Relaxed structures: MgPd2Cu

One point defect at a time was put into MgPd2Cu: Mg vacancy; Pd-on-Mg antisite; Pd vacancy. The perfect cell has 32 atoms. Its lattice was held, and the atoms relaxed.

MgPd2Cu (P4/mmm), relaxed in r2SCAN:
{"group": "P4/mmm", "cell": {"a": 4.224, "c": 3.186}, "sites": [["Cu", "1c", 0.5, 0.5, 0], ["Mg", "1a", 0, 0, 0], ["Pd", "2e", 0, 0.5, 0.5]]}

MgPd2Cu (P4/mmm), relaxed in PBEsol:
{"group": "P4/mmm", "cell": {"a": 4.186, "c": 3.198}, "sites": [["Cu", "1c", 0.5, 0.5, 0], ["Mg", "1a", 0, 0, 0], ["Pd", "2e", 0, 0.5, 0.5]]}

A neutral Mg vacancy in MgPd2Cu (P4/mmm), 32-atom cell, relaxed in r2SCAN:
{"group": "I4/mmm", "cell": {"a": 8.448, "c": 12.744}, "sites": [["Cu", "8f", 0.25, 0.25, 0.25], ["Cu", "8h", 0.2486, 0.2486, 0.5], ["Mg", "2b", 0, 0, 0.5], ["Mg", "4c", 0, 0.5, 0], ["Mg", "4d", 0, 0.5, 0.25], ["Mg", "4e", 0, 0, 0.248], ["Pd", "16n", 0, 0.2441, 0.1197], ["Pd", "16n", 0, 0.2495, 0.3745]]}

A neutral Mg vacancy in MgPd2Cu (P4/mmm), 32-atom cell, relaxed in PBEsol:
{"group": "I4/mmm", "cell": {"a": 8.372, "c": 12.791}, "sites": [["Cu", "8f", 0.25, 0.25, 0.25], ["Cu", "8h", 0.2481, 0.2481, 0.5], ["Mg", "2b", 0, 0, 0.5], ["Mg", "4c", 0, 0.5, 0], ["Mg", "4d", 0, 0.5, 0.25], ["Mg", "4e", 0, 0, 0.248], ["Pd", "16n", 0, 0.2432, 0.1189], ["Pd", "16n", 0, 0.2496, 0.3744]]}

A neutral Pd-on-Mg antisite in MgPd2Cu (P4/mmm), 32-atom cell, relaxed in r2SCAN:
{"group": "I4/mmm", "cell": {"a": 8.448, "c": 12.744}, "sites": [["Cu", "8f", 0.25, 0.25, 0.25], ["Cu", "8h", 0.2465, 0.2465, 0], ["Mg", "2b", 0, 0, 0.5], ["Mg", "4c", 0, 0.5, 0], ["Mg", "4d", 0, 0.5, 0.25], ["Mg", "4e", 0, 0, 0.2475], ["Pd", "2a", 0, 0, 0], ["Pd", "16n", 0, 0.2491, 0.3754], ["Pd", "16n", 0, 0.2528, 0.1271]]}

A neutral Pd-on-Mg antisite in MgPd2Cu (P4/mmm), 32-atom cell, relaxed in PBEsol:
{"group": "I4/mmm", "cell": {"a": 8.372, "c": 12.791}, "sites": [["Cu", "8f", 0.25, 0.25, 0.25], ["Cu", "8h", 0.2464, 0.2464, 0], ["Mg", "2b", 0, 0, 0.5], ["Mg", "4c", 0, 0.5, 0], ["Mg", "4d", 0, 0.5, 0.25], ["Mg", "4e", 0, 0, 0.2484], ["Pd", "2a", 0, 0, 0], ["Pd", "16n", 0, 0.2495, 0.3754], ["Pd", "16n", 0, 0.2516, 0.1269]]}

A neutral Pd vacancy in MgPd2Cu (P4/mmm), 32-atom cell, relaxed in r2SCAN:
{"group": "Immm", "cell": {"a": 8.448, "b": 8.448, "c": 12.744}, "sites": [["Cu", "8l", 0, 0.2489, 0.1246], ["Cu", "8l", 0, 0.2505, 0.376], ["Mg", "8m", 0.2357, 0, 0.1208], ["Mg", "8m", 0.2464, 0.5, 0.1265], ["Pd", "2b", 0, 0.5, 0.5], ["Pd", "2c", 0, 0, 0.5], ["Pd", "2d", 0, 0.5, 0], ["Pd", "4i", 0, 0, 0.2541], ["Pd", "4j", 0, 0.5, 0.2559], ["Pd", "8k", 0.25, 0.25, 0.25], ["Pd", "8n", 0.2495, 0.2473, 0.5]]}

A neutral Pd vacancy in MgPd2Cu (P4/mmm), 32-atom cell, relaxed in PBEsol:
{"group": "Immm", "cell": {"a": 8.372, "b": 8.372, "c": 12.791}, "sites": [["Cu", "8l", 0, 0.2496, 0.1238], ["Cu", "8l", 0, 0.2504, 0.3751], ["Mg", "8m", 0.234, 0.5, 0.38], ["Mg", "8m", 0.2458, 0, 0.3733], ["Pd", "2a", 0, 0, 0], ["Pd", "2c", 0, 0, 0.5], ["Pd", "2d", 0, 0.5, 0], ["Pd", "4i", 0, 0, 0.2429], ["Pd", "4j", 0, 0.5, 0.2454], ["Pd", "8k", 0.25, 0.25, 0.25], ["Pd", "8n", 0.2492, 0.2537, 0]]}
